Crystal record: MgPbSe2 (R3m)

This crystal was derived from MgZnSe2 (R3m; itself made from ZnSe by substitution) by replacing Zn by Pb.

Method
We optimised the atoms and lattice with plane-wave PBEsol in VASP, keeping the symmetry. We then ran the hybrid HSE06@PBE (GPAW) on the result. For comparison we relaxed it with the machine-learned potential PET-MAD-S 1.6.

Computing times, on virtual CPUs of a shared server
Method | k-points | One run
PBEsol (VASP) | 8×8×8 | not given
r2SCAN (GPAW) | 8×8×8 | 19 min on 2 CPUs
HSE06@PBE (GPAW) | 4×4×4 | 4.3 min on 2 CPUs
PET-MAD-S 1.6 | n/a | under 1 s on 1 CPU
One run is the wall time to compute the 4-atom cell from scratch, at fixed geometry with those k-points, plus any analysis of its bands, orbitals and charges, which differs between methods.

A machine-learned potential finds that this structure, once disturbed, distorts and gains at least 72 meV per atom. The HSE06@PBE k-mesh misses a band edge, which was reached by a step of 0.31 eV along the PBEsol bands. Spin-orbit coupling is left out of the properties listed below, though the crystal holds Pb.

Structure
The crystal is trigonal (R3m). Its primitive cell in JSON:
{"lattice_angstrom": [[-4.2652, 0.0, 0.0], [-2.1326, -3.6938, 0.0], [2.1326, 1.2313, 8.0234]], "species": ["Mg", "Pb", "Se", "Se"], "fractional": [[0.0004, 0.0004, 0.0013], [0.5034, 0.5034, 0.5103], [0.6361, 0.6361, 0.9084], [0.11, 0.11, 0.3299]]}

Properties
Band gap (eV): PBEsol gives 1.11, HSE06@PBE gives 1.65
Formation energy (eV/atom): PBEsol gives −0.713, PET-MAD-S 1.6 gives −0.925
Volume per atom (Å³): PBEsol gives 31.60, PET-MAD-S 1.6 gives 32.17
Highest TO phonon at Γ (cm⁻¹): PBEsol gives 268, PET-MAD-S 1.6 gives 276

In PBEsol the gap is indirect; the valence edge is mainly Se p; the conduction edge is mainly Pb p and Se p.

Stability
At 0 K, PBEsol finds it unstable against strain, though PBEsol in the program GPAW finds no imaginary vibration at the zone centre.